Relaxed structures: Ir4CoAl5

Films of Ir4CoAl5 were cut with (110) or (101) faces. Each has the bulk's composition, and bare surfaces. Indices refer to the conventional cell of the ordered crystal (P4/mmm). On the cubic axes of the simpler crystal in which Co and Ir aren't told apart, (110) is of the type {110} and (101) is of the type {510}. The in-plane lattice was held at the bulk's, and all atoms relaxed.

The (101) surface of Ir4CoAl5 (P4/mmm), 11.6 Å film, spin-polarized, relaxed in PBEsol:
40
Lattice="15.0357 0 0 0 2.9644 0 0 0 24.0936" pbc="T T F"
Ir 8.78 0 6.641
Al 0.755 1.482 6.712
Al 3.969 1.482 7.122
Ir 11.795 0 7.315
Al 7.023 1.482 7.482
Co 14.4 0 7.834
Ir 2.24 0 8.186
Al 9.991 1.482 8.174
Ir 5.232 0 8.721
Al 12.821 1.482 8.952
Ir 8.111 0 9.428
Al 0.438 1.482 9.451
Al 3.451 1.482 9.969
Ir 11.025 0 10.1
Al 6.371 1.482 10.538
Co 13.876 0 10.647
Ir 1.689 0 11.138
Al 9.258 1.482 11.166
Ir 4.621 0 11.734
Al 12.247 1.482 11.789
Al 14.915 1.482 12.305
Ir 7.506 0 12.359
Al 2.869 1.482 12.928
Ir 10.437 0 12.955
Co 13.286 0 13.447
Al 5.755 1.482 13.555
Ir 1.101 0 13.994
Al 8.675 1.482 14.125
Al 11.688 1.482 14.642
Ir 4.015 0 14.665
Al 14.34 1.482 15.141
Ir 6.894 0 15.372
Ir 9.886 0 15.908
Al 2.136 1.482 15.92
Co 12.762 0 16.259
Al 5.103 1.482 16.611
Ir 0.332 0 16.778
Al 8.157 1.482 16.971
Al 11.372 1.482 17.382
Ir 3.347 0 17.452

The (101) surface of Ir4CoAl5 (P4/mmm), 11.6 Å film, spin-polarized, relaxed in r2SCAN (doubtful):
40
Lattice="15.0618 0 0 0 2.9695 0 0 0 24.0936" pbc="T T F"
Ir 8.765 0 6.635
Al 0.806 1.485 6.679
Al 3.982 1.485 7.099
Ir 11.799 0 7.302
Al 7.03 1.485 7.52
Co 14.417 0 7.78
Ir 2.246 0 8.175
Al 9.994 1.485 8.174
Ir 5.235 0 8.721
Al 12.845 1.485 8.94
Ir 8.128 0 9.434
Al 0.438 1.485 9.429
Al 3.45 1.485 9.967
Ir 11.049 0 10.089
Al 6.376 1.485 10.543
Co 13.908 0 10.622
Ir 1.684 0 11.138
Al 9.286 1.485 11.172
Ir 4.623 0 11.737
Al 12.278 1.485 11.787
Al 14.931 1.485 12.307
Ir 7.524 0 12.357
Al 2.861 1.485 12.922
Ir 10.463 0 12.955
Co 13.301 0 13.471
Al 5.772 1.485 13.551
Ir 1.098 0 14.004
Al 8.697 1.485 14.127
Ir 4.019 0 14.66
Al 11.709 1.485 14.664
Al 14.364 1.485 15.153
Ir 6.912 0 15.373
Ir 9.901 0 15.918
Al 2.154 1.485 15.92
Co 12.792 0 16.314
Al 5.117 1.485 16.573
Ir 0.348 0 16.791
Al 8.165 1.485 16.995
Al 11.341 1.485 17.414
Ir 3.382 0 17.459
